Relaxed structures: WGeSi

Films of WGeSi with (001) faces were cut to different thicknesses. Each has the bulk's composition, and bare surfaces. Indices refer to the conventional cell of the ordered crystal (Cmcm). On the tetragonal axes of the simpler crystal in which Si and Ge aren't told apart, (001) is of the type {110}. The in-plane lattice was held at the bulk's, and all atoms relaxed.

WGeSi (Cmcm), relaxed in LDA (GPAW):
{"group": "Cmcm", "cell": {"a": 4.58, "b": 7.953, "c": 4.575}, "sites": [["Ge", "4c", 0, 0.4145, 0.75], ["Si", "4c", 0, 0.0861, 0.75], ["W", "4c", 0, 0.2455, 0.25]]}

The (001) surface of WGeSi (Cmcm), 4.6 Å film, relaxed in LDA (GPAW):
6
Lattice="4.5887 0.0005 0 -2.2857 3.9685 0 0 0 15.2917" pbc="T T F"
Ge 2.854 1.644 6.094
Si 0.444 0.256 6.493
W 0.498 2.929 6.843
W 1.805 1.04 8.449
Si 1.859 3.713 8.799
Ge -0.551 2.325 9.198

The (001) surface of WGeSi (Cmcm), 6.9 Å film, relaxed in LDA (GPAW):
9
Lattice="4.5887 0.0005 0 -2.2857 3.9685 0 0 0 17.5835" pbc="T T F"
Ge 2.804 1.615 6.245
Si 0.615 0.354 6.571
W 0.614 2.996 6.686
W 1.755 1.011 8.792
Ge -0.577 2.31 8.792
Si 1.728 3.638 8.792
W 0.614 2.996 10.898
Si 0.615 0.354 11.012
Ge 2.804 1.615 11.338

The (001) surface of WGeSi (Cmcm), 9.2 Å film, relaxed in LDA (GPAW):
12
Lattice="4.5887 0.0005 0 -2.2857 3.9685 0 0 0 19.8752" pbc="T T F"
Ge 2.806 1.616 6.257
Si 0.618 0.356 6.559
W 0.607 2.992 6.649
Ge -0.587 2.304 8.745
W 1.71 0.985 8.828
Si 1.708 3.626 8.797
W 0.593 2.984 11.047
Si 0.595 0.343 11.078
Ge 2.89 1.665 11.131
W 1.696 0.977 13.226
Si 1.685 3.613 13.317
Ge -0.503 2.353 13.618

The (001) surface of WGeSi (Cmcm), 11.5 Å film, relaxed in LDA (GPAW):
15
Lattice="4.5887 0.0005 0 -2.2857 3.9685 0 0 0 22.167" pbc="T T F"
Ge 2.816 1.622 6.268
Si 0.624 0.359 6.57
W 0.612 2.995 6.65
Ge -0.575 2.311 8.747
W 1.709 0.984 8.842
Si 1.71 3.628 8.79
Si 0.597 0.344 11.083
Ge 2.88 1.659 11.083
W 0.61 2.994 11.083
W 1.709 0.984 13.325
Ge -0.575 2.311 13.42
Si 1.71 3.628 13.377
W 0.612 2.995 15.517
Si 0.624 0.359 15.597
Ge 2.816 1.622 15.899
